Rb3TaSeTe3 (Cm)

This crystal was derived from Rb3NbSeTe3 (R3m) by replacing Nb by Ta, then rearranging the Se and Te atoms into a pattern of space group Cm.

Method
HSE06: hybrid DFT (VASP), gave the structure
r2SCAN: meta-GGA DFT (VASP), relaxed for itself
PET-OMat-S: machine-learned potential, relaxed for itself

Computing times, on virtual CPUs of a shared Intel Xeon server
Method | k-points | One run
HSE06 (VASP) | 2×2×2 | 9.5 min on 16 CPUs
r2SCAN (VASP) | 3×3×3 | 4.7 min on 4 CPUs
PET-OMat-S | n/a | under 1 s on 1 CPU
One run is the wall time to compute the 16-atom cell from scratch, at fixed geometry with those k-points, plus any analysis of its bands, orbitals and charges, which differs between methods. Semilocal runs correct the energies, forces and stresses of HSE06 (VASP) for a coarse k-mesh, and a single run's time leaves them out.

The cell's proportions changed by 24% as it relaxed. Spin-orbit coupling is left out of the properties listed below, though the crystal holds Te. The HSE06 k-mesh is coarse, which can put its gap about 0.05 eV off.

Structure
The crystal is monoclinic (Cm). Its primitive cell in fractional coordinates:
a, b, c = 8.81, 8.81, 9.007 Å; α, β, γ = 89.37°, 89.37°, 79.18°
Te 0.0214 0.0214 0.0034
Te 0.5171 0.5171 0.4982
Te 0.4987 0.8683 0.1685
Te 0.8683 0.4987 0.1685
Te 0.3478 0.3478 0.9968
Te 0.8425 0.8425 0.5
Rb 0.6856 0.1777 0.7534
Rb 0.1825 0.6824 0.252
Rb 0.1777 0.6856 0.7534
Rb 0.6824 0.1825 0.252
Rb 0.1842 0.1842 0.3558
Rb 0.6741 0.6741 0.8335
Ta 0.1844 0.1844 0.8388
Ta 0.6817 0.6817 0.3404
Se 0.0122 0.355 0.6849
Se 0.355 0.0122 0.6849

Properties
Property | HSE06 | r2SCAN | PET-OMat-S
Band gap (eV) | 2.29 | 1.81 | n/a
Formation energy (eV/atom) | −0.993 | −1.070 | −0.882
Volume per atom (Å³) | 42.91 | 41.96 | 43.76
Harmonic-mean electron mass (m_e) | n/a | 0.995 | n/a

In HSE06 the gap is direct in this ordered cell; the valence edge is mainly Te p; the conduction edge is mainly Ta d.

Stability
At 0 K, PET-OMat-S finds almost no stiffness against one strain. In HSE06 another ordering, of space group Cm, lies 5 meV/atom lower.